Relaxed structures from a DFT study of Mo on C's site in SiC (F-43m)

They can include metastable forms and reference structures, such as a clean host or a free molecule. Learned potentials proposed many of the starting structures, and made any amorphous part.

A periodic cell (C71MoSi72, charge +1, atomic moments summing to 0.7 μB), relaxed in r2SCAN:
144
Lattice="-8.7134 -6.535 6.535 -8.7134 -6.535 -6.535 8.7134 -6.535 6.535" pbc="T T T"
Si -6.312 -6.678 -3.971
C -9.801 -9.8 -3.261
C -5.443 -9.808 -3.259
C -7.632 -7.691 -3.184
C -5.33 -5.411 -3.134
Si -13.076 -10.874 -2.173
Si -8.71 -10.895 -2.172
Si -10.886 -8.706 -2.178
Si -6.523 -8.767 -2.121
Si -4.281 -6.544 -2.099
C -14.176 -11.998 -1.069
C -5.446 -11.977 -1.083
C -11.977 -9.797 -1.089
C -7.627 -9.825 -1.06
C -3.276 -9.792 -1.091
C -9.802 -7.623 -1.079
C -5.436 -7.63 -1.071
C -3.228 -5.441 -1.043
Si -13.02 -13.074 0.011
Si -4.36 -13.067 0
Si -10.886 -10.889 -0.003
Si -6.532 -10.899 0.016
Si -2.2 -10.873 -0.005
Si -8.716 -8.717 0.009
Si -4.35 -8.716 0.015
Si -0.008 -8.692 -0.001
Si -6.537 -6.543 0.01
Si -2.158 -6.534 0.027
Si -4.364 -4.368 0.01
Si -0.007 -4.364 0.003
Si -2.23 -2.229 -0.008
Mo -15.793 -12.63 0.556
C -14.133 -14.177 1.108
C -5.445 -14.15 1.094
C -11.973 -11.978 1.097
C -7.625 -11.981 1.087
C -3.267 -11.979 1.088
C -9.806 -9.806 1.088
C -5.443 -9.803 1.098
C -1.059 -9.828 1.067
C -7.627 -7.628 1.095
C -3.252 -7.632 1.099
C 1.095 -7.621 1.093
C -5.449 -5.456 1.094
C -1.08 -5.444 1.111
C -3.291 -3.288 1.1
C 1.085 -3.274 1.095
C -1.163 -1.153 1.102
Si 0.121 -10.998 2.064
Si -13.046 -15.264 2.203
Si -8.711 -15.238 2.17
Si -4.357 -15.241 2.179
Si -10.88 -13.074 2.183
Si -6.533 -13.053 2.171
Si -2.191 -13.068 2.187
Si -13.051 -10.885 2.186
Si -8.718 -10.895 2.174
Si -4.352 -10.889 2.183
Si -10.891 -8.712 2.17
Si -6.538 -8.719 2.18
Si -2.149 -8.736 2.173
Si 2.187 -8.694 2.195
Si -4.349 -6.54 2.18
Si 0.009 -6.535 2.188
Si -2.181 -4.356 2.189
Si 2.182 -4.362 2.186
Si 0.002 -2.191 2.182
C -7.628 -14.128 3.243
C -1.055 -12.002 3.238
C 1.119 -9.829 3.246
C -9.802 -16.326 3.261
C -5.449 -16.329 3.266
C -11.964 -14.159 3.282
C -3.271 -14.157 3.274
C -9.803 -11.98 3.266
C -5.445 -11.972 3.269
C -11.974 -9.797 3.271
C -7.631 -9.806 3.267
C -3.253 -9.806 3.264
C -9.814 -7.621 3.257
C -5.442 -7.629 3.266
C -1.076 -7.634 3.265
C 3.271 -7.61 3.274
C -3.276 -5.447 3.283
C 1.094 -5.444 3.273
Si -6.53 -15.189 4.309
Si -2.149 -10.897 4.334
Si -8.739 -8.73 4.339
Si 0.018 -8.733 4.339
Si -6.547 -6.534 4.311
Si -10.881 -15.247 4.367
Si -8.714 -13.06 4.355
Si -4.351 -13.056 4.354
Si -0.005 -13.071 4.373
Si -10.889 -10.898 4.357
Si -6.541 -10.893 4.355
Si 2.19 -10.876 4.387
Si -4.347 -8.716 4.351
Si 4.349 -8.716 4.354
Si -2.169 -6.541 4.352
Si 2.182 -6.529 4.363
Si 4.356 -4.36 4.36
C -7.642 -16.241 5.374
C -9.801 -14.146 5.449
C -5.439 -14.143 5.439
C -7.627 -11.978 5.448
C -3.252 -11.973 5.436
C -9.81 -9.811 5.448
C -5.438 -9.803 5.439
C -1.075 -9.808 5.435
C -7.643 -7.638 5.422
C -3.258 -7.631 5.44
C 1.095 -7.628 5.44
C 5.433 -7.629 5.44
C -1.089 -5.449 5.444
C 1.096 -11.984 5.451
C 3.272 -9.792 5.465
Si 8.332 -6.671 6.315
Si -6.426 -17.114 6.425
Si -4.308 -15.193 6.527
Si -6.537 -13.065 6.532
Si -2.164 -13.052 6.535
Si -4.346 -10.892 6.531
Si 0.008 -10.886 6.535
Si -6.537 -8.764 6.539
Si -2.166 -8.72 6.528
Si 2.181 -8.703 6.541
Si 0.004 -6.537 6.529
C -5.372 -16.246 7.645
C -3.245 -14.129 7.624
C -5.453 -11.974 7.612
C -1.078 -11.97 7.624
C -3.261 -9.8 7.621
C 1.093 -9.796 7.624
C -1.088 -7.623 7.616
Si -4.372 -13.062 8.695
Si -0.005 -13.069 8.708
Si -2.175 -10.887 8.708
Si 2.181 -10.884 8.707
C -3.303 -11.969 9.764
C 1.083 -11.971 9.798
Si -2.254 -13.075 10.82
Si -0.005 -10.878 10.876
C -1.219 -11.941 11.867

A periodic cell (C71MoSi72, charge +3, atomic moments summing to 0.7 μB), relaxed in r2SCAN:
144
Lattice="-8.7134 -6.535 6.535 -8.7134 -6.535 -6.535 8.7134 -6.535 6.535" pbc="T T T"
C -9.775 -7.595 -5.419
Si -6.389 -6.924 -4.207
C -5.462 -5.437 -3.28
C -7.657 -7.709 -3.191
Si -10.89 -8.711 -2.182
Si -4.339 -6.571 -2.156
Si -6.529 -8.776 -2.116
Si -8.725 -6.544 -2.144
C -11.978 -9.806 -1.091
C -7.634 -9.829 -1.062
C -3.279 -9.8 -1.095
C -9.809 -7.631 -1.08
C -5.453 -7.627 -1.083
C -3.28 -5.436 -1.1
Si -8.722 -13.066 0.004
Si -10.877 -10.886 -0.001
Si -6.537 -10.905 0.014
Si -2.209 -10.892 -0.017
Si -8.715 -8.72 0.012
Si -4.362 -8.719 0.007
Si -0.012 -8.68 -0.009
Si -6.536 -6.542 0.02
Si -2.185 -6.529 -0.005
Si -4.351 -4.351 0.011
Si -2.158 -2.159 0.005
Si 0.074 -12.996 0.075
C -11.97 -11.987 1.086
C -7.63 -11.982 1.09
C -3.269 -11.979 1.092
C -9.806 -9.8 1.098
C -5.448 -9.807 1.09
C -1.177 -9.726 1.059
C -7.624 -7.63 1.093
C -3.294 -7.599 1.079
C 1.079 -7.609 1.083
C -5.453 -5.434 1.089
C -1.091 -5.442 1.076
C -3.256 -3.256 1.086
C 1.089 -3.269 1.095
Mo 1.753 -11.313 1.757
Si -10.877 -13.073 2.186
Si -6.537 -13.058 2.166
Si -2.209 -13.088 2.179
Si -12.978 -10.89 2.181
Si -8.712 -10.887 2.185
Si -4.364 -10.892 2.179
Si -10.877 -8.704 2.186
Si -6.536 -8.721 2.178
Si -2.243 -8.654 2.19
Si 2.175 -8.618 2.179
Si -8.709 -6.541 2.181
Si -4.372 -6.524 2.172
Si -0.012 -6.517 2.179
Si -2.171 -4.356 2.163
Si 2.172 -4.362 2.185
Si -0.02 -2.207 2.18
Si -0.393 -10.742 2.328
C -7.634 -14.134 3.242
C -3.249 -5.451 3.24
C -11.978 -14.162 3.266
C -3.279 -14.167 3.271
C -9.805 -11.974 3.271
C -5.447 -11.982 3.264
C -1.177 -12.011 3.344
C -11.973 -9.79 3.282
C -7.623 -9.795 3.277
C -3.278 -9.797 3.275
C 1.094 -9.816 3.255
C -9.794 -7.617 3.281
C -5.446 -7.628 3.258
C -1.097 -7.618 3.264
C 3.274 -7.615 3.282
C 1.081 -5.445 3.271
C -1.098 -3.277 3.272
C 3.269 -3.278 3.276
Si -6.53 -15.188 4.295
Si -6.538 -6.553 4.329
Si -4.301 -4.344 4.296
Si -10.89 -15.253 4.361
Si -8.714 -13.059 4.352
Si -4.362 -13.066 4.353
Si -10.878 -10.885 4.367
Si -6.536 -10.894 4.35
Si -2.243 -10.881 4.418
Si -8.704 -8.699 4.373
Si -4.37 -8.711 4.36
Si -0.041 -8.693 4.378
Si 4.367 -8.701 4.369
Si -2.181 -6.528 4.36
Si 2.169 -6.524 4.365
Si -0.007 -4.362 4.363
Si 4.357 -4.37 4.362
Si 2.175 -10.891 4.453
C -7.657 -16.263 5.362
C -9.809 -14.151 5.44
C -5.454 -14.155 5.443
C -7.624 -11.977 5.442
C -5.447 -9.813 5.443
C -3.266 -7.628 5.443
C 1.084 -7.632 5.439
C -5.375 -5.474 5.362
C -1.095 -5.447 5.448
C -9.774 -18.49 5.476
C -3.295 -11.992 5.472
C 1.079 -11.988 5.462
C -9.794 -9.791 5.454
C -1.097 -9.807 5.453
C 3.274 -9.789 5.456
C -7.6 -7.596 5.476
C 5.457 -7.617 5.455
C 3.265 -5.451 5.451
Si -6.392 -17.279 6.149
Si -4.339 -15.227 6.5
Si -6.536 -13.052 6.528
Si -2.185 -13.076 6.542
Si -8.709 -10.891 6.531
Si -4.372 -10.898 6.547
Si -6.538 -8.743 6.52
Si -2.181 -8.711 6.543
Si 2.169 -8.706 6.547
Si -4.328 -6.542 6.529
Si 4.355 -6.535 6.536
Si -0.013 -10.893 6.554
C -5.462 -16.351 7.635
C -3.28 -14.171 7.635
C -5.452 -11.983 7.636
C -1.091 -11.995 7.63
C -3.248 -9.831 7.62
C 1.08 -9.8 7.625
C -5.373 -7.709 7.596
C -1.094 -7.623 7.624
C 3.265 -7.621 7.621
Si -4.35 -13.059 8.721
Si -2.172 -10.908 8.716
Si 2.171 -10.886 8.71
Si -4.301 -8.776 8.728
Si -0.007 -8.708 8.709
Si 4.356 -8.71 8.702
C -3.255 -11.985 9.816
C 1.089 -11.978 9.803
C -1.099 -9.799 9.794
C 3.268 -9.797 9.794
Si -2.158 -13.066 10.912
Si -0.02 -10.891 10.863

A periodic cell (C71MoSi72, charge +4), relaxed in r2SCAN:
144
Lattice="-8.7134 -6.535 6.535 -8.7134 -6.535 -6.535 8.7134 -6.535 6.535" pbc="T T T"
C -9.78 -7.602 -5.416
Si -6.483 -6.892 -4.299
C -5.448 -5.432 -3.267
C -7.655 -7.707 -3.205
Si -10.89 -8.715 -2.183
Si -8.728 -6.549 -2.152
Si -6.531 -8.774 -2.128
Si -4.327 -6.595 -2.144
C -5.449 -11.984 -1.08
C -11.979 -9.813 -1.093
C -7.633 -9.828 -1.067
C -3.282 -9.801 -1.098
C -9.809 -7.632 -1.082
C -5.458 -7.632 -1.085
C -3.28 -5.439 -1.1
Si -8.722 -13.068 0.006
Si -4.364 -13.07 0.004
Si -10.869 -10.888 -0.008
Si -6.539 -10.904 0.015
Si -2.222 -10.892 -0.017
Si -8.713 -8.722 0.008
Si -4.364 -8.723 0.009
Si -0.015 -8.691 -0.011
Si -6.534 -6.551 0.026
Si -2.184 -6.538 -0.001
Si -4.342 -4.358 0.024
Si -2.167 -2.173 0.002
Si 0.001 -0.001 0.003
C -5.449 -14.156 1.09
C -11.96 -11.994 1.081
C -7.63 -11.985 1.09
C -3.273 -11.982 1.093
C -9.804 -9.803 1.096
C -5.45 -9.809 1.091
C -1.172 -9.744 1.062
C -7.626 -7.633 1.094
C -3.292 -7.608 1.08
C 1.075 -7.604 1.08
C -5.451 -5.44 1.09
C -1.095 -5.445 1.077
C -3.255 -3.259 1.092
C 1.088 -3.275 1.094
Mo 1.921 -11.148 1.927
Si -10.869 -13.083 2.186
Si -6.539 -13.061 2.172
Si -2.222 -13.092 2.183
Si -12.905 -10.884 2.19
Si -8.712 -10.891 2.184
Si -4.369 -10.893 2.181
Si -0.359 -10.839 2.235
Si -10.867 -8.7 2.18
Si -6.537 -8.724 2.177
Si -2.24 -8.671 2.189
Si 2.186 -8.548 2.189
Si -8.709 -6.541 2.177
Si -4.368 -6.531 2.174
Si -0.019 -6.514 2.181
Si -2.173 -4.362 2.169
Si 2.174 -4.366 2.185
Si -0.02 -2.221 2.183
C -7.633 -14.142 3.247
C -3.255 -5.454 3.245
C -11.98 -14.167 3.261
C -3.282 -14.173 3.273
C -9.804 -11.98 3.272
C -5.449 -11.984 3.265
C -1.173 -12.011 3.33
C -11.953 -9.78 3.294
C -7.623 -9.8 3.275
C -3.279 -9.802 3.273
C 1.102 -9.805 3.269
C -9.792 -7.617 3.28
C -5.446 -7.634 3.258
C -1.1 -7.623 3.26
C 3.288 -7.598 3.295
C 1.081 -5.448 3.271
C -1.099 -3.282 3.273
C 3.266 -3.281 3.274
Si -6.531 -15.204 4.3
Si -6.536 -10.898 4.349
Si -6.536 -6.556 4.317
Si -4.314 -4.348 4.301
Si -10.89 -15.257 4.359
Si -8.712 -13.066 4.354
Si -4.365 -13.066 4.351
Si -10.866 -10.894 4.374
Si -2.24 -10.885 4.405
Si -8.71 -8.712 4.363
Si -4.369 -8.716 4.359
Si -0.063 -8.684 4.39
Si 4.375 -8.696 4.378
Si -2.185 -6.529 4.359
Si 2.167 -6.514 4.375
Si -0.005 -4.364 4.364
Si 4.352 -4.37 4.361
Si 2.185 -10.884 4.525
C -7.656 -16.28 5.367
C -9.809 -14.157 5.441
C -5.458 -14.16 5.441
C -7.626 -11.98 5.441
C -5.447 -9.816 5.44
C -3.267 -7.63 5.444
C 1.086 -7.637 5.438
C -5.389 -5.475 5.367
C -1.092 -5.453 5.445
C -9.78 -18.489 5.472
C -3.293 -11.995 5.466
C 1.075 -11.994 5.47
C -9.792 -9.795 5.457
C -1.1 -9.814 5.451
C 3.288 -9.779 5.475
C -7.598 -7.604 5.471
C 5.459 -7.615 5.459
Si -6.482 -17.372 6.183
Si -4.327 -15.219 6.479
Si -2.184 -13.075 6.537
Si -6.535 -13.049 6.522
Si -8.709 -10.897 6.534
Si -4.369 -10.899 6.543
Si -6.535 -8.758 6.519
Si -2.185 -8.715 6.545
Si -4.336 -6.548 6.525
Si -0.019 -10.894 6.56
Si 2.167 -8.7 6.56
C -5.448 -16.341 7.643
C -3.281 -14.175 7.635
C -5.451 -11.985 7.633
C -1.095 -11.997 7.63
C -3.254 -9.829 7.62
C 1.08 -9.804 7.625
C -5.388 -7.707 7.599
C -1.091 -7.63 7.622
Si -4.342 -13.05 8.717
Si -2.174 -10.905 8.713
Si 2.173 -10.89 8.709
Si -4.315 -8.774 8.726
Si -0.005 -8.711 8.711
Si 4.351 -8.715 8.705
C -3.254 -11.982 9.816
C 1.088 -11.982 9.8
C -1.1 -9.801 9.793
C 3.266 -9.802 9.794
Si -2.167 -13.072 10.902
Si -0.02 -10.891 10.852

A periodic cell (C35MoSi36, charge +2), relaxed in r2SCAN:
72
Lattice="0 -4.3567 8.7134 8.7134 0 4.3567 -4.3567 8.7134 0" pbc="T T T"
C -1.069 3.252 1.071
Si 0.072 2.103 2.1
Si -2.163 4.332 2.179
Si 2.171 4.378 2.191
Si 0.001 6.515 2.195
Si 2.373 -0.193 2.561
C 1.105 3.249 3.238
C -1.063 1.077 3.255
C -1.089 5.429 3.272
C 3.258 5.45 3.28
C 1.085 7.616 3.267
C 1.059 -1.167 3.358
C 3.346 1.124 3.35
Si 3.973 8.53 4.17
Si -2.155 2.188 4.343
Si 0.001 4.325 4.338
Si -0.014 0.01 4.376
Si 4.418 0 4.409
Si 2.18 2.213 4.364
Si 6.517 2.204 4.362
Si 4.348 4.359 4.364
Si -2.17 6.474 4.407
Si 2.127 6.479 4.361
C 3.272 -1.091 5.447
C 1.085 1.121 5.421
C -1.083 3.264 5.442
C 5.472 1.098 5.473
C 3.269 3.278 5.455
C -3.285 5.423 5.469
C 1.062 5.42 5.456
C 5.445 5.432 5.46
C 3.189 7.549 5.485
Si -0.013 -2.17 6.516
Si 4.364 -2.167 6.533
Si 2.186 0.062 6.48
Si -0.002 2.186 6.533
Si 4.364 2.194 6.54
Si -2.187 4.342 6.496
Si 2.178 4.355 6.543
Si 4.355 6.503 6.549
Si 6.533 0.007 6.563
C 1.058 -1 7.543
C 5.437 -1.089 7.633
C -1.094 1.099 7.621
C 3.272 1.101 7.617
C -3.265 3.271 7.648
C 1.084 3.265 7.624
C 5.453 3.267 7.626
C -1.117 5.436 7.637
C 3.259 5.44 7.635
Si 2.351 -1.807 8.532
Si 6.536 -2.17 8.711
Si -0.017 0.019 8.713
Si 4.405 0.064 8.712
Si -2.19 2.121 8.724
Si 2.175 2.176 8.709
Si 4.351 4.345 8.708
Si 0.035 4.359 8.707
Mo 1.633 -3.825 9.263
C 5.419 -3.252 9.784
C 7.609 -1.081 9.806
C 3.334 -0.995 9.827
C 1.08 1.096 9.798
C 5.469 1.13 9.811
C -1.102 3.272 9.797
C 3.257 3.265 9.799
Si 2.125 4.35 10.837
Si 4.373 -2.159 10.895
Si 6.53 0.011 10.896
Si 4.337 2.175 10.883
C 7.529 -3.234 11.905
C 5.438 -1.07 11.984

A periodic cell (C35MoSi36, charge +4), relaxed in HSE06:
72
Lattice="0 -4.3567 8.7134 8.7134 0 4.3567 -4.3567 8.7134 0" pbc="T T T"
Si 0.009 0.01 0.009
C -1.172 3.326 1.058
Mo 1.913 1.913 1.918
Si 2.229 -0.356 2.235
Si -0.358 2.233 2.229
Si -2.234 4.394 2.187
Si 0.037 6.498 2.186
C 3.252 1.102 3.246
C 1.109 3.259 3.236
C 1.054 -1.17 3.325
C -1.179 1.058 3.318
C -1.092 5.438 3.261
C 3.29 5.475 3.287
C 1.099 7.622 3.259
Si 6.511 2.174 4.345
Si -0.017 -0.007 4.365
Si 4.374 -0.049 4.364
Si -0.045 4.366 4.372
Si 4.361 4.366 4.364
Si -2.182 6.482 4.398
Si 2.193 6.556 4.361
Si 2.187 2.198 4.499
C 3.26 -1.098 5.435
C 1.07 1.098 5.435
C 5.421 1.088 5.426
C -1.093 3.248 5.439
C 1.117 5.424 5.402
C 5.424 5.463 5.444
C 3.286 3.285 5.465
C -3.276 5.419 5.461
C 3.282 7.655 5.469
Si -0.023 -2.183 6.498
Si 2.184 0.031 6.495
Si 6.495 -0.015 6.527
Si -0.01 2.182 6.547
Si 4.364 2.178 6.545
Si -2.182 4.33 6.515
Si 2.173 4.36 6.544
Si 0.035 6.526 6.482
Si 4.322 6.509 6.538
C 1.056 -1.041 7.539
C -1.028 5.408 7.549
C 5.433 -1.108 7.617
C -1.092 1.08 7.612
C 3.257 1.087 7.615
C 1.09 3.264 7.617
C 5.437 3.267 7.628
C 3.254 5.435 7.623
C -3.243 3.286 7.654
Si 2.232 -2.129 8.359
Si 6.546 -2.181 8.696
Si -0.008 0.009 8.697
Si 4.368 0.014 8.663
Si -2.18 2.143 8.697
Si 2.188 2.194 8.701
Si 6.475 2.179 8.747
Si 0.027 4.343 8.709
Si 4.344 4.352 8.714
C 5.477 -3.284 9.797
C 3.249 -1.118 9.811
C 7.608 -1.091 9.789
C 1.098 1.086 9.778
C 5.403 1.067 9.828
C -1.033 3.189 9.773
C 3.272 3.263 9.807
Si 4.511 -2.177 10.888
Si 6.541 0.002 10.881
Si 2.202 0.151 10.892
Si 4.361 2.203 10.901
Si 2.21 4.344 10.901
C 7.647 -3.247 12.006
C 5.454 -1.07 11.988

A periodic cell (C35MoSi36, charge +3, net moment 1 μB), relaxed in HSE06:
72
Lattice="0 -4.3567 8.7134 8.7134 0 4.3567 -4.3567 8.7134 0" pbc="T T T"
Si 0.067 0.075 0.072
C -1.178 3.342 1.054
Mo 1.759 1.754 1.756
Si -2.241 4.411 2.186
Si 0.057 6.489 2.187
Si 2.328 -0.396 2.331
Si -0.391 2.328 2.318
C 3.246 1.089 3.237
C 1.1 3.249 3.226
C 1.051 -1.175 3.341
C -1.182 1.058 3.331
C -1.089 5.443 3.267
C 3.277 5.459 3.275
C 1.103 7.624 3.265
Si 6.512 2.176 4.339
Si -0.017 -0.006 4.374
Si 4.372 -0.028 4.357
Si 2.178 2.188 4.423
Si -0.024 4.357 4.362
Si 4.353 4.362 4.356
Si -2.179 6.479 4.416
Si 2.206 6.557 4.359
C 3.269 -1.094 5.441
C 1.072 1.105 5.422
C 5.429 1.091 5.431
C -1.094 3.254 5.439
C 3.275 3.27 5.444
C 1.124 5.425 5.4
C 5.416 5.469 5.44
C -3.277 5.418 5.472
C 3.284 7.657 5.467
Si -0.026 -2.183 6.512
Si 6.504 -0.011 6.527
Si 2.186 0.05 6.484
Si -0.009 2.18 6.539
Si 4.361 2.181 6.536
Si -2.182 4.329 6.53
Si 2.18 4.349 6.534
Si 0.054 6.527 6.478
Si 4.32 6.519 6.537
C 1.056 -1.024 7.534
C -1.013 5.405 7.546
C 5.436 -1.103 7.619
C -1.097 1.081 7.609
C 3.264 1.09 7.615
C 1.094 3.258 7.614
C 5.435 3.272 7.628
C 3.254 5.433 7.623
C -3.25 3.289 7.658
Si 2.325 -2.036 8.325
Si 6.54 -2.184 8.701
Si -0.007 0.02 8.698
Si 4.36 0.007 8.681
Si -2.184 2.154 8.696
Si 2.191 2.189 8.706
Si 0.038 4.343 8.71
Si 4.342 4.353 8.72
Si 6.467 2.181 8.761
C 5.47 -3.283 9.801
C 3.246 -1.126 9.804
C 7.606 -1.093 9.793
C 1.106 1.074 9.781
C 5.399 1.072 9.834
C -1.016 3.182 9.77
C 3.27 3.265 9.812
Si 4.445 -2.189 10.879
Si 6.529 -0.005 10.886
Si 2.194 0.08 10.884
Si 4.355 2.202 10.914
Si 2.212 4.355 10.909
C 7.647 -3.247 12.011
C 5.435 -1.082 11.979

A periodic cell (C35MoSi36, charge +2), relaxed in HSE06:
72
Lattice="0 -4.3567 8.7134 8.7134 0 4.3567 -4.3567 8.7134 0" pbc="T T T"
Si 0.065 0.075 0.073
C -1.176 3.345 1.057
Mo 1.645 1.624 1.642
Si -2.238 4.415 2.183
Si 0.064 6.486 2.184
Si -0.367 2.36 2.35
Si 2.371 -0.381 2.373
C 3.254 1.091 3.247
C 1.104 3.253 3.229
C 1.054 -1.173 3.345
C -1.181 1.064 3.334
C -1.087 5.446 3.27
C 3.273 5.455 3.271
C 1.1 7.624 3.269
Si 6.512 2.18 4.343
Si -0.015 -0.001 4.374
Si 4.369 -0.013 4.357
Si 2.178 2.189 4.386
Si -0.006 4.352 4.353
Si 4.352 4.363 4.354
Si -2.18 6.481 4.42
Si 2.209 6.554 4.356
C 3.272 -1.092 5.444
C 1.077 1.111 5.415
C 5.435 1.092 5.439
C -1.09 3.259 5.434
C 3.274 3.268 5.44
C 1.125 5.431 5.403
C 5.415 5.475 5.442
C -3.275 5.417 5.476
C 3.273 7.651 5.468
Si -0.023 -2.182 6.518
Si 6.508 -0.008 6.533
Si 2.183 0.055 6.482
Si -0.007 2.181 6.534
Si 4.359 2.184 6.534
Si -2.178 4.329 6.534
Si 2.182 4.349 6.529
Si 0.058 6.526 6.48
Si 4.321 6.528 6.538
C 1.059 -1.019 7.534
C -1.011 5.407 7.544
C 5.433 -1.099 7.622
C -1.096 1.083 7.607
C 3.268 1.091 7.615
C 1.096 3.257 7.614
C 5.438 3.274 7.628
C 3.254 5.435 7.625
C -3.252 3.281 7.65
Si 2.36 -2 8.343
Si 6.534 -2.183 8.705
Si -0.005 0.02 8.7
Si 4.353 0.002 8.698
Si -2.183 2.16 8.698
Si 2.19 2.185 8.708
Si 0.037 4.345 8.711
Si 4.344 4.354 8.72
Si 6.47 2.179 8.765
C 5.463 -3.281 9.804
C 3.252 -1.123 9.807
C 7.606 -1.092 9.795
C 1.113 1.066 9.784
C 5.401 1.079 9.834
C -1.011 3.181 9.772
C 3.269 3.267 9.811
Si 4.411 -2.19 10.88
Si 2.196 0.044 10.883
Si 6.524 -0.005 10.888
Si 4.353 2.199 10.918
Si 2.205 4.357 10.909
C 7.638 -3.247 12.004
C 5.432 -1.085 11.977

A periodic cell (C35MoSi36, charge +1, net moment 1 μB), relaxed in HSE06:
72
Lattice="0 -4.3567 8.7134 8.7134 0 4.3567 -4.3567 8.7134 0" pbc="T T T"
C -1.063 3.252 1.075
Si 0.113 2.078 2.066
Si -2.158 4.334 2.181
Si 2.17 4.383 2.193
Si -0.005 6.526 2.201
Si 2.392 -0.121 2.572
C 1.106 3.25 3.239
C -1.051 1.085 3.251
C -1.09 5.432 3.279
C 3.25 5.458 3.283
C 1.082 7.624 3.28
C 1.075 -1.145 3.355
C 3.377 1.142 3.408
Si 3.954 8.577 4.141
Si -2.153 2.189 4.34
Si -0.001 4.325 4.342
Si -0.009 0.018 4.377
Si 4.426 0.006 4.437
Si 2.184 2.224 4.38
Si 6.509 2.216 4.361
Si 4.341 4.373 4.368
Si -2.171 6.487 4.408
Si 2.125 6.489 4.372
C 1.085 1.13 5.431
C -1.094 3.27 5.446
C 3.268 -1.087 5.461
C 5.482 1.108 5.492
C 3.265 3.296 5.47
C -3.295 5.437 5.472
C 1.048 5.425 5.466
C 5.443 5.438 5.467
C 3.195 7.566 5.476
Si -0.021 -2.16 6.532
Si 2.178 0.06 6.497
Si -0.008 2.196 6.536
Si 4.362 2.201 6.548
Si -2.208 4.348 6.505
Si 4.361 6.527 6.549
Si 4.338 -2.173 6.558
Si 6.542 0.01 6.569
Si 2.169 4.37 6.553
C 5.431 -1.082 7.634
C 1.057 -0.991 7.558
C -1.102 1.115 7.625
C 3.265 1.11 7.621
C -3.303 3.258 7.623
C 1.073 3.277 7.63
C 5.451 3.277 7.632
C -1.144 5.434 7.648
C 3.257 5.46 7.638
Si 2.275 -1.864 8.611
Si 6.525 -2.159 8.719
Si -0.021 0.03 8.716
Si 4.388 0.061 8.712
Si -2.2 2.139 8.731
Si 2.164 2.183 8.711
Si 0.004 4.366 8.716
Si 4.344 4.359 8.712
Mo 1.607 -3.916 9.255
C 5.395 -3.242 9.777
C 7.606 -1.067 9.809
C 3.323 -0.986 9.825
C 1.076 1.102 9.808
C 5.46 1.132 9.802
C -1.092 3.269 9.829
C 3.242 3.276 9.794
Si 2.097 4.361 10.829
Si 4.354 -2.15 10.9
Si 6.522 0.025 10.898
Si 4.33 2.18 10.879
C 7.477 -3.218 11.877
C 5.429 -1.054 11.987

A periodic cell (C35MoSi36, net moment 2 μB), relaxed in HSE06:
72
Lattice="0 -4.3567 8.7134 8.7134 0 4.3567 -4.3567 8.7134 0" pbc="T T T"
C -1.059 3.244 1.071
Si 0.145 2.031 2.03
Si -2.155 4.33 2.18
Si 2.172 4.383 2.191
Si -0.015 6.53 2.199
Si 2.309 -0.122 2.542
C -1.047 1.08 3.248
C 1.107 3.241 3.224
C -1.092 5.426 3.282
C 3.251 5.46 3.282
C 1.076 7.621 3.276
C 1.065 -1.166 3.397
C 3.351 1.125 3.39
Si 3.988 8.589 4.231
Si -2.145 2.185 4.338
Si 0.001 4.315 4.334
Si -0.016 0.009 4.387
Si 4.411 0.007 4.419
Si 2.182 2.22 4.368
Si 6.509 2.21 4.36
Si 4.338 4.375 4.37
Si -2.174 6.483 4.42
Si 2.117 6.487 4.367
C 1.081 1.136 5.427
C -1.092 3.268 5.446
C 1.052 5.413 5.446
C 3.272 -1.082 5.456
C 5.472 1.106 5.487
C 3.261 3.293 5.468
C -3.295 5.428 5.481
C 5.437 5.438 5.474
C 3.15 7.545 5.483
Si 4.356 -2.168 6.542
Si 2.181 0.069 6.487
Si -0.013 2.195 6.54
Si 4.361 2.203 6.545
Si -2.202 4.353 6.514
Si -0.017 -2.17 6.553
Si 6.535 0.006 6.569
Si 2.165 4.369 6.55
Si 4.354 6.543 6.553
C 1.058 -0.964 7.542
C 5.437 -1.078 7.638
C -1.111 1.117 7.631
C 3.267 1.116 7.619
C -3.303 3.255 7.628
C 1.068 3.277 7.633
C 5.453 3.275 7.632
C -1.1 5.469 7.612
C 3.253 5.455 7.64
Si 2.295 -1.828 8.584
Si 6.524 -2.16 8.725
Si -0.023 0.031 8.714
Si 4.395 0.068 8.712
Si -2.21 2.151 8.741
Si 2.161 2.185 8.714
Si 0.002 4.377 8.721
Si 4.344 4.358 8.717
Mo 1.679 -3.877 9.203
C 5.401 -3.244 9.788
C 7.601 -1.076 9.824
C 3.336 -0.963 9.822
C 1.075 1.101 9.809
C 5.466 1.137 9.804
C -1.091 3.26 9.836
C 3.242 3.274 9.797
Si 2.108 4.358 10.847
Si 4.336 -2.155 10.897
Si 6.516 0.023 10.904
Si 4.337 2.191 10.889
C 7.49 -3.237 11.905
C 5.421 -1.06 11.99
